Relaxed structures: PbCdS2

In PbCdS2, one Cd atom in 6 (site 3 of 3) was replaced by Al or Zn. All runs used one cell of 24 atoms, in which the atoms and the lattice relaxed.

PbCdS2 (P1), relaxed in PBEsol:
24
Lattice="2.313 3.9896 -6.5163 -2.3116 4.0026 6.5247 8.0652 -1.9898 6.5087" pbc="T T T"
Cd 4.556 3.997 -3.303
Pb 1.25 1.996 -3.221
S 2.416 3.99 -1.471
Cd 3.445 1.997 0.011
Cd 0.107 3.995 0.03
Pb 6.844 4 -0.048
Cd 3.446 5.993 0.015
S 1.245 1.99 1.547
S 8.163 2.002 1.538
S 4.418 0.007 1.609
S 4.418 4.003 1.614
S 1.246 5.987 1.552
Cd 2.243 4.003 3.217
Pb -1.062 2.002 3.299
Pb 5.745 2 3.275
Pb 5.745 5.996 3.279
S 3.208 2.01 4.75
S 3.209 6.006 4.754
S 7.03 0.008 5.045
S 0.104 3.997 5.049
S 7.031 4.004 5.05
Pb 4.531 4.006 6.472
Cd -2.206 4.002 6.55
S 5.85 2.008 8.059

Al substituting for Cd (site 3 of 3) in PbCdS2 (P1), 1 in 6, relaxed in PBEsol:
24
Lattice="2.2695 3.9127 -6.5006 -2.2776 3.943 6.5162 8.1323 -1.9595 6.5663" pbc="T T T"
Cd 4.532 3.933 -3.273
S 2.455 4.062 -1.327
Cd 3.454 1.957 0.03
Al 3.409 5.89 0.04
Cd 0.118 3.931 0.051
S 4.391 4.092 1.508
S 1.378 5.893 1.46
S 1.291 1.968 1.583
S 8.177 1.915 1.668
Cd 2.264 3.926 3.236
Pb -1.044 1.974 3.296
Pb 5.828 1.969 3.324
Pb -1.01 5.892 3.31
Pb 5.765 5.9 3.301
S 3.204 5.912 4.779
S 3.068 1.965 4.951
S 7.044 3.87 5.042
S 7.153 0.027 5.053
S 0.17 3.793 5.168
Pb 4.587 0.027 6.49
Pb 4.567 3.935 6.497
Cd -2.16 3.94 6.557
S 2.079 3.775 8.008
S 5.954 2.014 8.133

Zn substituting for Cd (site 3 of 3) in PbCdS2 (P1), 1 in 6, relaxed in PBEsol:
24
Lattice="2.2921 3.9605 -6.471 -2.2877 3.9869 6.4889 8.0413 -1.9675 6.4852" pbc="T T T"
Cd 4.528 3.979 -3.278
Pb 1.276 1.98 -3.189
S 2.45 4.031 -1.401
Cd 3.431 1.981 0.02
Cd 0.117 3.987 0.028
Pb 6.803 3.991 -0.028
Zn 3.344 5.933 -0.021
S 1.341 5.954 1.491
S 1.257 1.983 1.553
S 8.138 1.972 1.582
S 4.388 4.067 1.565
Cd 2.238 3.979 3.206
Pb -1.057 1.991 3.289
Pb 5.679 1.99 3.25
Pb 5.719 5.973 3.261
S 3.203 5.989 4.746
S 3.136 2.002 4.814
S 7.044 0.04 5.011
S 6.996 3.983 5.027
S 0.162 3.894 5.092
Pb 4.497 3.984 6.448
Cd -2.182 3.973 6.505
S 5.868 2.032 8.043
S 2.095 3.956 8.069
